Relaxed structures: SiC

Biaxial strain was applied to SiC in the (11-20) plane. Positive strain is tensile. The atoms and the rest of the lattice relaxed, so that the only stress is the imposed one.

SiC (P63mc), relaxed in PBEsol (VASP):
{"group": "P6_3mc", "cell": {"a": 3.081, "c": 15.115}, "sites": [["C", "2a", 0, 0, 0.3744], ["C", "2b", "1/3", "2/3", 0.0415], ["C", "2b", "1/3", "2/3", 0.708], ["Si", "2a", 0, 0, 0.4997], ["Si", "2b", "1/3", "2/3", 0.1665], ["Si", "2b", "1/3", "2/3", 0.833]]}

SiC (P63mc), +0.8% biaxial strain in the (11-20) plane, relaxed in PBEsol (VASP):
{"group": "Cmc2_1", "cell": {"a": 3.072, "b": 5.378, "c": 15.236}, "sites": [["C", "4a", 0, 0.0025, 0.6255], ["C", "4a", 0, 0.3341, 0.4584], ["C", "4a", 0, 0.3342, 0.7919], ["Si", "4a", 0, 0.0017, 0.5003], ["Si", "4a", 0, 0.3334, 0.3336], ["Si", "4a", 0, 0.3348, 0.6671]]}

SiC (P63mc), +1.6% biaxial strain in the (11-20) plane, relaxed in PBEsol (VASP):
{"group": "Cmc2_1", "cell": {"a": 3.065, "b": 5.421, "c": 15.357}, "sites": [["C", "4a", 0, 0.0046, 0.6255], ["C", "4a", 0, 0.3347, 0.4583], ["C", "4a", 0, 0.3349, 0.7919], ["Si", "4a", 0, 0.0031, 0.5004], ["Si", "4a", 0, 0.3335, 0.3337], ["Si", "4a", 0, 0.3361, 0.6672]]}

SiC (P63mc), +2.4% biaxial strain in the (11-20) plane, relaxed in PBEsol (VASP):
{"group": "Cmc2_1", "cell": {"a": 3.059, "b": 5.464, "c": 15.477}, "sites": [["C", "4a", 0, 0.0064, 0.6254], ["C", "4a", 0, 0.3352, 0.4583], ["C", "4a", 0, 0.3356, 0.7918], ["Si", "4a", 0, 0.0043, 0.5004], ["Si", "4a", 0, 0.3335, 0.3337], ["Si", "4a", 0, 0.3372, 0.6672]]}

SiC (P63mc), +2.4% biaxial strain in the (11-20) plane, other dimensions held, relaxed in PBEsol (VASP):
{"group": "Cmc2_1", "cell": {"a": 3.081, "b": 5.464, "c": 15.477}, "sites": [["C", "4a", 0, 0.0048, 0.6255], ["C", "4a", 0, 0.3348, 0.4583], ["C", "4a", 0, 0.335, 0.7919], ["Si", "4a", 0, 0.0032, 0.5004], ["Si", "4a", 0, 0.3335, 0.3337], ["Si", "4a", 0, 0.3363, 0.6672]]}
